Relaxed structures: HfTiSi2O8

In HfTiSi2O8, one O atom in 24 (site 2 of 2) was replaced by N or P. All runs used one cell of 36 atoms, in which the atoms and the lattice relaxed.

N substituting for O (site 2 of 2) in HfTiSi2O8 (I-4m2), 1 in 24, spin-polarized, relaxed in PBE (Quantum ESPRESSO):
36
Lattice="-6.5262 0 0.0147 0 -6.5098 0 3.2429 3.2549 8.9742" pbc="T T T"
Si -3.266 -3.255 0.018
O -4.524 0 0.435
N -1.98 0 0.413
O -4.469 -3.255 1.116
O -2.075 -3.255 1.131
Hf -0.003 -3.255 1.503
Si -3.305 0 1.53
O 0.004 -5.306 1.9
O 0.004 -1.204 1.9
O -3.302 -5.264 2.6
O -3.302 -1.246 2.6
Ti -3.269 -3.255 3.014
Si -0.017 0 2.993
O -5.289 -3.255 3.427
O -1.249 -3.255 3.411
O -1.212 0 4.107
O 1.174 0 4.113
Si -0.007 -3.255 4.489
Hf -3.277 0 4.505
O -3.254 -4.448 4.872
O -3.254 -2.062 4.872
O -0.014 -2.009 5.566
O -0.014 2.009 5.566
Si -3.263 -3.255 5.982
Ti -0.008 0 5.966
O -2.033 0 6.413
O 2.009 0 6.389
O 2.049 -3.255 7.039
O -2.077 -3.255 7.096
Hf -0.005 -3.255 7.474
Si -3.28 0 7.49
O -0.005 -1.2 7.889
O -0.005 1.2 7.889
O -3.294 -1.241 8.57
O -3.294 1.241 8.57
Ti -3.257 -3.255 8.956

P substituting for O (site 2 of 2) in HfTiSi2O8 (I-4m2), 1 in 24, spin-polarized, relaxed in PBE (Quantum ESPRESSO):
36
Lattice="-6.6518 0 0.0694 0 -6.4695 0 3.2301 3.2348 9.18" pbc="T T T"
P -1.891 0 0.44
O -4.575 0 0.601
O -1.901 -3.235 0.831
O -4.423 -3.235 1.188
Hf 0.053 -3.235 1.487
Si -3.485 0 1.825
O 0.069 -5.225 2.068
O 0.069 -1.244 2.068
O -3.54 -5.206 2.852
O -3.54 -1.263 2.852
Si -0.059 0 3.126
Ti -3.488 -3.235 3.316
O -1.399 -3.235 3.454
O 1.182 -3.235 3.549
O -1.332 0 4.175
O 1.097 0 4.321
Si -0.156 -3.235 4.529
Hf -3.426 0 4.73
O -3.363 -4.411 5.068
O -3.363 -2.059 5.068
O -0.165 -4.472 5.639
O -0.165 -1.998 5.639
Ti -0.118 0 6.115
Si -3.434 -3.235 6.186
O -2.146 0 6.539
O 2.034 0 6.597
O 1.927 -3.235 7.041
O -2.214 -3.235 7.279
Hf -0.091 -3.235 7.481
Si -3.335 0 7.705
O -0.154 -1.19 8.004
O -0.154 1.19 8.004
O -3.226 -1.249 8.783
O -3.226 1.249 8.783
Ti -3.049 -3.235 9.129
Si -0.049 0 9.164
